Relaxed structures: TaV5W6

Films of TaV5W6 with (001) faces were cut to different thicknesses. Each has the bulk's composition, and bare surfaces. Indices refer to the conventional cell of the ordered crystal (Immm). On the cubic axes of the simpler crystal in which V and Ta aren't told apart, (001) is of the type {110}. The in-plane lattice was held at the bulk's, and all atoms relaxed.

TaV5W6 (Immm), relaxed in PBEsol:
{"group": "Immm", "cell": {"a": 4.356, "b": 6.161, "c": 13.043}, "sites": [["Ta", "2a", 0, 0, 0], ["V", "2d", 0, 0.5, 0], ["V", "4i", 0, 0, 0.3329], ["V", "4j", 0, 0.5, 0.3324], ["W", "4h", 0, 0.2429, 0.5], ["W", "8l", 0, 0.2536, 0.1695]]}

The (001) surface of TaV5W6 (Immm), 6.5 Å film, relaxed in r2SCAN:
12
Lattice="6.1966 0 0 0 4.3882 0 0 0 17.4209" pbc="T T F"
W 1.516 2.194 6.517
W 4.681 2.194 6.517
V 0 0 6.59
V 3.098 0 6.575
W 1.509 0 8.71
W 4.687 0 8.71
V 0 2.194 8.71
Ta 3.098 2.194 8.71
V 0 0 10.831
V 3.098 0 10.846
W 1.516 2.194 10.904
W 4.681 2.194 10.904

The (001) surface of TaV5W6 (Immm), 6.5 Å film, relaxed in PBEsol:
12
Lattice="6.1611 0 0 0 4.3563 0 0 0 17.4209" pbc="T T F"
W 1.505 2.178 6.528
W 4.656 2.178 6.528
V 0 0 6.604
V 3.081 0 6.585
W 1.501 0 8.71
W 4.66 0 8.71
V 0 2.178 8.71
Ta 3.081 2.178 8.71
V 0 0 10.817
V 3.081 0 10.836
W 1.505 2.178 10.893
W 4.656 2.178 10.893

The (001) surface of TaV5W6 (Immm), 13.0 Å film, relaxed in r2SCAN:
24
Lattice="6.1966 0 0 0 4.3882 0 0 0 23.9424" pbc="T T F"
W 1.515 2.194 6.511
W 4.682 2.194 6.511
V 0 0 6.599
V 3.098 0 6.583
W 1.509 0 8.688
W 4.687 0 8.688
V 0 2.194 8.685
Ta 3.098 2.194 8.691
V 0 0 10.892
V 3.098 0 10.896
W 1.528 2.194 10.918
W 4.668 2.194 10.918
W 1.57 0 13.025
W 4.627 0 13.025
V 0 2.194 13.046
V 3.098 2.194 13.051
Ta 0 0 15.251
V 3.098 0 15.257
W 1.589 2.194 15.254
W 4.608 2.194 15.254
V 3.098 2.194 17.343
W 1.583 0 17.431
W 4.613 0 17.431
V 0 2.194 17.36

The (001) surface of TaV5W6 (Immm), 13.0 Å film, relaxed in PBEsol:
24
Lattice="6.1611 0 0 0 4.3563 0 0 0 23.9424" pbc="T T F"
W 1.505 2.178 6.536
W 4.656 2.178 6.536
V 0 0 6.621
V 3.081 0 6.602
W 1.501 0 8.703
W 4.66 0 8.703
V 0 2.178 8.699
Ta 3.081 2.178 8.706
V 0 0 10.896
V 3.081 0 10.902
W 1.52 2.178 10.919
W 4.642 2.178 10.919
W 1.561 0 13.023
W 4.6 0 13.023
V 0 2.178 13.041
V 3.081 2.178 13.047
Ta 0 0 15.237
V 3.081 0 15.244
W 1.579 2.178 15.24
W 4.582 2.178 15.24
V 0 2.178 17.34
V 3.081 2.178 17.321
W 1.575 0 17.406
W 4.586 0 17.406

The (001) surface of TaV5W6 (Immm), 19.6 Å film, relaxed in r2SCAN:
36
Lattice="6.1966 0 0 0 4.3882 0 0 0 30.4639" pbc="T T F"
W 1.514 2.194 6.494
W 4.682 2.194 6.494
V 0 0 6.583
V 3.098 0 6.565
W 1.51 0 8.674
W 4.687 0 8.674
V 0 2.194 8.671
Ta 3.098 2.194 8.676
V 0 0 10.876
V 3.098 0 10.881
W 1.528 2.194 10.902
W 4.669 2.194 10.902
W 1.571 0 13.008
W 4.626 0 13.008
V 0 2.194 13.033
V 3.098 2.194 13.039
Ta 0 0 15.232
V 3.098 0 15.232
W 1.593 2.194 15.232
W 4.603 2.194 15.232
V 0 2.194 17.431
V 3.098 2.194 17.425
W 1.571 0 17.456
W 4.626 0 17.456
V 0 0 19.588
V 3.098 0 19.583
W 1.528 2.194 19.562
W 4.669 2.194 19.562
W 1.51 0 21.789
W 4.687 0 21.789
V 0 2.194 21.793
Ta 3.098 2.194 21.788
V 0 0 23.88
V 3.098 0 23.899
W 1.514 2.194 23.97
W 4.682 2.194 23.97

The (001) surface of TaV5W6 (Immm), 19.6 Å film, relaxed in PBEsol:
36
Lattice="6.1611 0 0 0 4.3563 0 0 0 30.4639" pbc="T T F"
W 1.506 2.178 6.538
W 4.655 2.178 6.538
V 0 0 6.624
V 3.081 0 6.604
W 1.501 0 8.706
W 4.66 0 8.706
V 0 2.178 8.702
Ta 3.081 2.178 8.708
V 0 0 10.896
V 3.081 0 10.901
W 1.519 2.178 10.92
W 4.642 2.178 10.92
W 1.561 0 13.021
W 4.6 0 13.021
V 0 2.178 13.043
V 3.081 2.178 13.048
Ta 0 0 15.232
V 3.081 0 15.232
W 1.584 2.178 15.232
W 4.577 2.178 15.232
W 1.561 0 17.443
W 4.6 0 17.443
V 0 2.178 17.421
V 3.081 2.178 17.416
W 1.519 2.178 19.544
W 4.642 2.178 19.544
V 0 0 19.568
V 3.081 0 19.563
W 1.501 0 21.758
W 4.66 0 21.758
V 0 2.178 21.762
Ta 3.081 2.178 21.756
V 0 0 23.839
V 3.081 0 23.86
W 1.506 2.178 23.926
W 4.655 2.178 23.926
